Relaxed structures: FeCo2Ni2

Films of FeCo2Ni2 with (10-11) faces were cut to different thicknesses. Each has the bulk's composition, and bare surfaces. Indices refer to the conventional cell of the ordered crystal (R-3m). The in-plane lattice was held at the bulk's, and all atoms relaxed.

The (10-11) surface of FeCo2Ni2 (R-3m), 4.2 Å film, spin-polarized, relaxed in PBEsol:
10
Lattice="2.4568 0 0 -1.2284 10.0999 0 0 0 16.8223" pbc="T T F"
Ni 0 3.006 6.689
Co 0 9.103 7.053
Fe 1.228 4.949 7.353
Co 0 0.892 7.77
Ni 0 6.94 8.069
Ni 1.228 2.861 8.753
Co 1.228 8.909 9.052
Fe 0 4.852 9.47
Co 1.228 0.698 9.769
Ni 1.228 6.795 10.133

The (10-11) surface of FeCo2Ni2 (R-3m), 4.2 Å film, spin-polarized, relaxed in r2SCAN:
10
Lattice="2.48 0 0 -1.24 10.1948 0 0 0 16.8223" pbc="T T F"
Ni 0 3.065 6.703
Co 0 9.223 7.032
Fe 1.24 5.028 7.312
Co 0 0.934 7.781
Ni 0 7.016 8.064
Ni 1.24 2.877 8.759
Co 1.24 8.959 9.041
Fe 0 4.865 9.51
Co 1.24 0.671 9.79
Ni 1.24 6.828 10.119

The (10-11) surface of FeCo2Ni2 (R-3m), 6.4 Å film, spin-polarized, relaxed in PBEsol:
15
Lattice="2.4568 0 0 -1.2284 10.0999 0 0 0 18.9448" pbc="T T F"
Ni 0 3.027 6.634
Co 0 9.097 7.044
Fe 1.228 4.97 7.323
Co 0 0.887 7.765
Ni 0 6.939 8.13
Ni 1.228 2.849 8.681
Co 1.228 8.916 9.043
Fe 0 4.826 9.472
Co 1.228 0.735 9.902
Ni 1.228 6.803 10.264
Ni 0 2.713 10.815
Co 0 8.765 11.18
Fe 1.228 4.682 11.622
Co 0 0.554 11.901
Ni 0 6.625 12.311

The (10-11) surface of FeCo2Ni2 (R-3m), 6.4 Å film, spin-polarized, relaxed in r2SCAN:
15
Lattice="2.48 0 0 -1.24 10.1948 0 0 0 18.9448" pbc="T T F"
Ni 0 3.081 6.666
Co 0 9.164 7.015
Fe 1.24 5.061 7.254
Co 0 0.895 7.747
Ni 0 7.011 8.133
Ni 1.24 2.875 8.692
Co 1.24 8.989 9.044
Fe 0 4.871 9.472
Co 1.24 0.754 9.901
Ni 1.24 6.867 10.253
Ni 0 2.731 10.812
Co 0 8.848 11.198
Fe 1.24 4.681 11.69
Co 0 0.579 11.93
Ni 0 6.661 12.279

The (10-11) surface of FeCo2Ni2 (R-3m), 8.5 Å film, spin-polarized, relaxed in PBEsol:
20
Lattice="2.4568 0 0 -1.2284 10.0999 0 0 0 21.0672" pbc="T T F"
Ni 0 3.011 6.611
Co 0 9.097 7.046
Fe 1.228 4.962 7.323
Co 0 0.882 7.778
Ni 0 6.936 8.141
Ni 1.228 2.851 8.655
Co 1.228 8.903 9.045
Fe 0 4.83 9.455
Co 1.228 0.717 9.883
Ni 1.228 6.799 10.288
Ni 0 2.704 10.78
Co 0 8.785 11.184
Fe 1.228 4.672 11.612
Co 0 0.599 12.023
Ni 0 6.651 12.412
Ni 1.228 2.566 12.927
Co 1.228 8.621 13.289
Fe 0 4.541 13.744
Co 1.228 0.406 14.021
Ni 1.228 6.491 14.456
